Relaxed structures: Mo2ReS5Te

In Mo2ReS5Te, a fraction x of the Mo atoms was replaced by W. Every composition used one cell of 9 atoms with 2 of these sites, and the atoms and the lattice relaxed.

Mo2ReS5Te (Cm), relaxed in HSE06+D3(BJ) (our DFT code):
{"group": "Cm", "cell": {"a": 16.684, "b": 3.144, "c": 6.341, "beta": 106.1}, "sites": [["Mo", "2a", 0.0014, 0, 0.0092], ["Mo", "2a", 0.1584, 0.5, 0.0036], ["Re", "2a", 0.3444, 0, 0.0114], ["S", "2a", 0.08, 0, 0.7503], ["S", "2a", 0.1362, 0, 0.2599], ["S", "2a", 0.3026, 0.5, 0.2364], ["S", "2a", 0.4209, 0, 0.7529], ["S", "2a", 0.4749, 0, 0.2665], ["Te", "2a", 0.2471, 0.5, 0.7038]]}

Mo2ReS5Te (Cm), relaxed in LDA (SIESTA):
{"group": "Cm", "cell": {"a": 16.659, "b": 3.161, "c": 6.48, "beta": 105.55}, "sites": [["Mo", "2a", 0.0011, 0, 0.0113], ["Mo", "2a", 0.1593, 0.5, 0.0039], ["Re", "2a", 0.344, 0, 0.0118], ["S", "2a", 0.0806, 0, 0.7544], ["S", "2a", 0.1363, 0, 0.2575], ["S", "2a", 0.3021, 0.5, 0.2334], ["S", "2a", 0.4218, 0, 0.7577], ["S", "2a", 0.4739, 0, 0.2653], ["Te", "2a", 0.2468, 0.5, 0.6987]]}

MoWReS5Te (Cm), relaxed in rVV10 (our DFT code):
{"group": "Cm", "cell": {"a": 17.263, "b": 3.245, "c": 6.652, "beta": 105.34}, "sites": [["Mo", "2a", 0.1578, 0.5, 0.0034], ["Re", "2a", 0.3445, 0, 0.0094], ["S", "2a", 0.0812, 0, 0.7586], ["S", "2a", 0.135, 0, 0.2536], ["S", "2a", 0.3006, 0.5, 0.2255], ["S", "2a", 0.4237, 0, 0.7628], ["S", "2a", 0.473, 0, 0.2595], ["Te", "2a", 0.2483, 0.5, 0.7099], ["W", "2a", 0.0019, 0, 0.0113]]}

MoWReS5Te (Cm), relaxed in HSE06+D3(BJ) (our DFT code):
{"group": "Cm", "cell": {"a": 16.686, "b": 3.141, "c": 6.357, "beta": 105.94}, "sites": [["Mo", "2a", 0.3412, 0, 0.9962], ["Re", "2a", 0.1561, 0.5, 0.9892], ["S", "2a", 0.0254, 0.5, 0.7329], ["S", "2a", 0.0791, 0.5, 0.2476], ["S", "2a", 0.1975, 0, 0.7633], ["S", "2a", 0.3637, 0.5, 0.7399], ["S", "2a", 0.4196, 0.5, 0.2495], ["Te", "2a", 0.253, 0, 0.2967], ["W", "2a", 0.4985, 0.5, 0.9905]]}

MoWReS5Te (Cm), relaxed in LDA (SIESTA):
{"group": "Cm", "cell": {"a": 16.648, "b": 3.158, "c": 6.498, "beta": 105.47}, "sites": [["Mo", "2a", 0.1596, 0.5, 0.0037], ["Re", "2a", 0.3433, 0, 0.0115], ["S", "2a", 0.0807, 0, 0.7546], ["S", "2a", 0.1364, 0, 0.2573], ["S", "2a", 0.3021, 0.5, 0.2339], ["S", "2a", 0.422, 0, 0.7584], ["S", "2a", 0.4739, 0, 0.2649], ["Te", "2a", 0.2465, 0.5, 0.6982], ["W", "2a", 0.0015, 0, 0.0115]]}

W2ReS5Te (Cm), relaxed in r2SCAN+D3(BJ) (our DFT code):
{"group": "Cm", "cell": {"a": 17.004, "b": 3.195, "c": 6.639, "beta": 105.2}, "sites": [["Re", "2a", 0.344, 0, 0.0083], ["S", "2a", 0.0818, 0, 0.7619], ["S", "2a", 0.1353, 0, 0.2509], ["S", "2a", 0.2999, 0.5, 0.2219], ["S", "2a", 0.4238, 0, 0.7666], ["S", "2a", 0.4722, 0, 0.2553], ["Te", "2a", 0.2487, 0.5, 0.7142], ["W", "2a", 0.0021, 0, 0.0114], ["W", "2a", 0.1581, 0.5, 0.0035]]}

W2ReS5Te (Cm), relaxed in rVV10 (our DFT code):
{"group": "Cm", "cell": {"a": 17.252, "b": 3.242, "c": 6.681, "beta": 105.1}, "sites": [["Re", "2a", 0.1556, 0.5, 0.991], ["S", "2a", 0.0276, 0.5, 0.7412], ["S", "2a", 0.076, 0.5, 0.2357], ["S", "2a", 0.2003, 0, 0.7761], ["S", "2a", 0.3648, 0.5, 0.7468], ["S", "2a", 0.4183, 0.5, 0.2406], ["Te", "2a", 0.2513, 0, 0.2898], ["W", "2a", 0.342, 0, 0.9966], ["W", "2a", 0.498, 0.5, 0.9882]]}

W2ReS5Te (Cm), relaxed in HSE06+D3(BJ) (our DFT code):
{"group": "Cm", "cell": {"a": 16.663, "b": 3.142, "c": 6.383, "beta": 105.8}, "sites": [["Re", "2a", 0.1565, 0.5, 0.9893], ["S", "2a", 0.0259, 0.5, 0.7336], ["S", "2a", 0.0791, 0.5, 0.2462], ["S", "2a", 0.1977, 0, 0.7635], ["S", "2a", 0.3636, 0.5, 0.7399], ["S", "2a", 0.4194, 0.5, 0.2494], ["Te", "2a", 0.2524, 0, 0.2976], ["W", "2a", 0.3407, 0, 0.9963], ["W", "2a", 0.4986, 0.5, 0.9901]]}

W2ReS5Te (Cm), relaxed in LDA (SIESTA):
{"group": "Cm", "cell": {"a": 16.563, "b": 3.156, "c": 6.549, "beta": 105.15}, "sites": [["Re", "2a", 0.3419, 0, 0.0111], ["S", "2a", 0.0816, 0, 0.7569], ["S", "2a", 0.1366, 0, 0.2555], ["S", "2a", 0.3021, 0.5, 0.2347], ["S", "2a", 0.422, 0, 0.7611], ["S", "2a", 0.4728, 0, 0.2631], ["Te", "2a", 0.2468, 0.5, 0.6956], ["W", "2a", 0.0011, 0, 0.0122], ["W", "2a", 0.161, 0.5, 0.0039]]}
